Crystal record: Na2IrNi (R3m)

Na2IrNi was derived from Sr2IrNi (R3m) by replacing Sr by Na.

How was it computed?
We optimised the atoms and lattice with plane-wave r2SCAN+D3(BJ) in our DFT code, keeping the symmetry. For comparison we relaxed it with the hybrid HSE06+D3(BJ) (our DFT code).

Computing times, on virtual CPUs of a shared AMD EPYC server
Method | k-points | One run
r2SCAN+D3(BJ) (our DFT code) | 11×11×11 | 96 s on 1 CPU
r2SCAN+rVV10 (our DFT code) | 11×11×11 | 68 s on 1 CPU
HSEsol (our DFT code) | 9×9×9 | 81 s on 8 CPUs
HSE06+D3(BJ) (our DFT code) | 9×9×9 | 76 s on 8 CPUs
PBEsol+DMFT (w2dynamics) | 10×10×10 | not given
One run is the wall time to compute the 4-atom cell from scratch, at fixed geometry with those k-points, plus any analysis of its bands, orbitals and charges, which differs between methods. DMFT's k-points and times are for primitive cells, which can have fewer atoms, and one run covers its bands and all the iterations of its loop.

The cell's proportions changed by 60% as it relaxed. r2SCAN+D3(BJ) tends to overstate a metal's moments. HSE06+D3(BJ) (our DFT code): In tests on layered crystals, this functional made a layer's own lattice about 1% too small, and put the layers about 3% too close. HSE06+D3(BJ) tends to make a metal's bands too wide and its moments too large, so a GGA is often nearer to measurement. The density of states is a broadened average over interpolated bands, and can be 20% or more from the value at the Fermi level itself. Bulk Na2IrNi was computed with parallel spins. At its relaxed geometry under rVV10, one antiparallel start ends within 15 meV per magnetic atom, so the true order is left open. That test may not hold for r2SCAN+D3(BJ), which finds much larger moments.

Where are the atoms?
{"space_group": "R3m (No. 160, hexagonal axes)", "abc_angstrom": [4.098, 4.098, 14.829], "angles": [90, 90, 120], "sites": [["Ni", "3a", 0, 0, 0.5842], ["Na", "3a", 0, 0, 0.0342], ["Na", "3a", 0, 0, 0.8015], ["Ir", "3a", 0, 0, 0.2517]]}

What does the calculation predict?
Method | Formation energy (eV/atom) | Spin moment per atom (μB) | Volume per atom (Å³) | Density of states at E_F (states/eV per atom)
r2SCAN+D3(BJ) | 0.361 | 0.32 | 17.97 | 0.65
HSE06+D3(BJ) | 0.445 | 0.32 | 17.16 | 0.25

It has no band gap in r2SCAN+D3(BJ), and the states at the Fermi level are mainly Ir d and Ni d. It has none in HSEsol or HSE06+D3(BJ) either. VdW-DF2 in the program VASP disagrees on the formation energy, giving 0.035 eV/atom. LDA in the program VASP disagrees on the density of states at E_F, giving 0.99 states/eV per atom. Dynamical mean-field theory (PBEsol+DMFT in w2dynamics; U = 8.5 eV and J = 0.93 eV on Ni d) describes the paramagnet at 600 K. Such results depend on U and J. The paramagnet is a Fermi liquid. It has a mass enhancement of 1.5 and no large unscreened d moment.

What is known of its stability?
At 0 K, r2SCAN+D3(BJ) finds no imaginary vibration at the zone centre, though HSE06+D3(BJ) finds it unstable, with imaginary vibration at the zone centre (down to 442i cm⁻¹). In r2SCAN+D3(BJ) it is unstable against its elements.